Relaxed structures: ZrPtGe2

Films of ZrPtGe2 with (100) faces were cut to different thicknesses. Each has the bulk's composition, and bare surfaces. Indices refer to the conventional cell of the ordered crystal (Pmn21). The in-plane lattice was held at the bulk's, and all atoms relaxed.

ZrPtGe2 (Pmn21), relaxed in PBE (GPAW):
{"group": "Pmn2_1", "cell": {"a": 4.111, "b": 6.27, "c": 5.605}, "sites": [["Ge", "2a", 0, 0.407, 0.1424], ["Ge", "2a", 0, 0.8477, 0.3376], ["Pt", "2a", 0, 0.3505, 0.6818], ["Zr", "2a", 0, 0.8547, 0.8382]]}

The (100) surface of ZrPtGe2 (Pmn21), 8.2 Å film, relaxed in PBE (GPAW):
16
Lattice="6.2699 0 0 0 5.6045 0 0 0 19.1615" pbc="T T F"
Ge 4.99 2.046 6.296
Ge 2.624 0.725 6.463
Pt 2.707 3.427 6.665
Zr 5.231 4.874 6.768
Ge 1.161 4.757 8.284
Zr 0.661 2.01 8.464
Pt 4.15 1.009 8.683
Ge 3.986 3.57 8.807
Ge 2.284 0.767 10.355
Pt 2.119 3.811 10.479
Zr 5.609 4.813 10.697
Ge 5.109 1.955 10.877
Zr 1.039 2.072 12.393
Pt 3.563 0.624 12.496
Ge 3.646 3.528 12.698
Ge 1.28 4.848 12.865
